Relaxed structures: NbMo5

Films of NbMo5 with (010) faces were cut to different thicknesses. Each has the bulk's composition, and bare surfaces. Indices refer to the conventional cell of the ordered crystal (Cmmm). On the cubic axes of the simpler crystal in which Nb and Mo aren't told apart, (010) is of the type {110}. The in-plane lattice was held at the bulk's, and all atoms relaxed.

NbMo5 (Cmmm), relaxed in PBEsol (GPAW):
{"group": "Cmmm", "cell": {"a": 3.148, "b": 4.467, "c": 13.338}, "sites": [["Mo", "2c", 0, 0.5, 0.5], ["Mo", "4k", 0, 0, 0.3353], ["Mo", "4l", 0, 0.5, 0.1719], ["Nb", "2a", 0, 0, 0]]}

The (010) surface of NbMo5 (Cmmm), 4.5 Å film, relaxed in PBEsol (GPAW):
12
Lattice="13.3384 0 0 0 3.1477 0 0 0 15.2297" pbc="T T F"
Nb 0 1.574 6.407
Mo 2.137 0 6.607
Mo 11.202 0 6.607
Mo 4.383 1.574 6.649
Mo 8.955 1.574 6.649
Mo 6.669 0 6.657
Mo 4.383 0 8.58
Mo 8.955 0 8.58
Mo 2.137 1.574 8.622
Mo 6.669 1.574 8.573
Mo 11.202 1.574 8.622
Nb 0 0 8.823

The (010) surface of NbMo5 (Cmmm), 6.7 Å film, relaxed in PBEsol (GPAW):
18
Lattice="13.3384 0 0 0 3.1477 0 0 0 17.4594" pbc="T T F"
Nb 0 1.574 6.41
Mo 2.277 0 6.584
Mo 6.669 0 6.62
Mo 11.061 0 6.584
Mo 4.455 1.574 6.595
Mo 8.884 1.574 6.595
Nb 0 0 8.73
Mo 4.435 0 8.73
Mo 8.903 0 8.73
Mo 2.228 1.574 8.73
Mo 6.669 1.574 8.73
Mo 11.11 1.574 8.73
Mo 6.669 0 10.84
Mo 2.277 0 10.875
Mo 11.061 0 10.875
Mo 4.455 1.574 10.865
Mo 8.884 1.574 10.865
Nb 0 1.574 11.05

The (010) surface of NbMo5 (Cmmm), 8.9 Å film, relaxed in PBEsol (GPAW):
24
Lattice="13.3384 0 0 0 3.1477 0 0 0 19.6891" pbc="T T F"
Nb 0 1.574 6.435
Mo 2.274 0 6.595
Mo 6.669 0 6.608
Mo 11.064 0 6.595
Mo 4.469 1.574 6.606
Mo 8.869 1.574 6.606
Nb 0 0 8.702
Mo 4.456 0 8.73
Mo 8.882 0 8.73
Mo 2.256 1.574 8.717
Mo 6.669 1.574 8.732
Mo 11.082 1.574 8.717
Mo 2.256 0 10.972
Mo 6.669 0 10.957
Mo 11.082 0 10.972
Nb 0 1.574 10.987
Mo 4.456 1.574 10.959
Mo 8.882 1.574 10.959
Mo 4.469 0 13.083
Mo 8.869 0 13.083
Mo 2.274 1.574 13.094
Mo 6.669 1.574 13.081
Mo 11.064 1.574 13.094
Nb 0 0 13.254
